Relaxed structures: TiPdAu2

Films of TiPdAu2 with (100) faces were cut to different thicknesses. Each has the bulk's composition, and bare surfaces. Indices refer to the conventional cell of the ordered crystal (Pmmn). The in-plane lattice was held at the bulk's, and all atoms relaxed.

TiPdAu2 (Pmmn), relaxed in PBEsol (VASP):
{"group": "Pmmn", "origin": 2, "cell": {"a": 4.688, "b": 5.445, "c": 4.931}, "sites": [["Au", "4e", 0.25, 0.5011, 0.6607], ["Pd", "2b", 0.25, 0.75, 0.1475], ["Ti", "2a", 0.25, 0.25, 0.1483]]}

The (100) surface of TiPdAu2 (Pmmn), 4.7 Å film, relaxed in r2SCAN (VASP):
8
Lattice="5.4893 0 0 0 4.9739 0 0 0 15.3439" pbc="T T F"
Au 1.379 3.169 6.333
Au 4.111 3.169 6.333
Pd 0 0.653 6.356
Ti 2.745 0.65 6.901
Ti 0 4.324 8.443
Au 1.366 1.805 9.01
Au 4.123 1.805 9.01
Pd 2.745 4.321 8.988

The (100) surface of TiPdAu2 (Pmmn), 4.7 Å film, relaxed in PBEsol (VASP):
8
Lattice="5.4446 0 0 0 4.9307 0 0 0 15.3439" pbc="T T F"
Pd 0 0.686 6.434
Au 1.365 3.178 6.373
Au 4.08 3.178 6.373
Ti 2.722 0.674 6.85
Ti 0 4.257 8.493
Pd 2.722 4.245 8.91
Au 1.358 1.753 8.971
Au 4.087 1.753 8.971

The (100) surface of TiPdAu2 (Pmmn), 7.0 Å film, relaxed in r2SCAN (VASP):
12
Lattice="5.4893 0 0 0 4.9739 0 0 0 17.6878" pbc="T T F"
Au 1.374 3.269 6.403
Au 4.115 3.269 6.403
Pd 0 0.71 6.566
Ti 2.745 0.718 6.654
Au 1.368 1.733 8.844
Au 4.121 1.733 8.844
Ti 0 4.261 8.844
Pd 2.745 4.276 8.844
Ti 2.745 0.718 11.034
Pd 0 0.71 11.122
Au 1.374 3.269 11.285
Au 4.115 3.269 11.285

The (100) surface of TiPdAu2 (Pmmn), 7.0 Å film, relaxed in PBEsol (VASP):
12
Lattice="5.4446 0 0 0 4.9307 0 0 0 17.6878" pbc="T T F"
Au 1.361 3.247 6.449
Au 4.084 3.247 6.449
Pd 0 0.718 6.582
Ti 2.722 0.717 6.653
Au 1.359 1.701 8.844
Au 4.086 1.701 8.844
Ti 0 4.207 8.844
Pd 2.722 4.226 8.844
Ti 2.722 0.717 11.035
Pd 0 0.718 11.106
Au 1.361 3.247 11.239
Au 4.084 3.247 11.239

The (100) surface of TiPdAu2 (Pmmn), 9.4 Å film, relaxed in r2SCAN (VASP):
16
Lattice="5.4893 0 0 0 4.9739 0 0 0 20.0317" pbc="T T F"
Au 1.374 3.222 6.399
Au 4.115 3.222 6.399
Pd 0 0.687 6.541
Ti 2.745 0.651 6.632
Ti 0 4.219 8.734
Au 1.377 1.691 8.86
Au 4.113 1.691 8.86
Pd 2.745 4.26 8.854
Pd 0 0.714 11.178
Au 1.368 3.283 11.172
Au 4.121 3.283 11.172
Ti 2.745 0.754 11.297
Ti 0 4.323 13.399
Pd 2.745 4.287 13.491
Au 1.37 1.752 13.633
Au 4.119 1.752 13.633

The (100) surface of TiPdAu2 (Pmmn), 9.4 Å film, relaxed in PBEsol (VASP):
16
Lattice="5.4446 0 0 0 4.9307 0 0 0 20.0317" pbc="T T F"
Au 1.36 3.216 6.455
Au 4.084 3.216 6.455
Pd 0 0.708 6.578
Ti 2.722 0.673 6.641
Ti 0 4.182 8.764
Au 1.365 1.671 8.872
Au 4.079 1.671 8.872
Pd 2.722 4.214 8.854
Pd 0 0.716 11.178
Au 1.357 3.259 11.16
Au 4.087 3.259 11.16
Ti 2.722 0.748 11.267
Ti 0 4.258 13.391
Pd 2.722 4.223 13.453
Au 1.362 1.715 13.577
Au 4.083 1.715 13.577
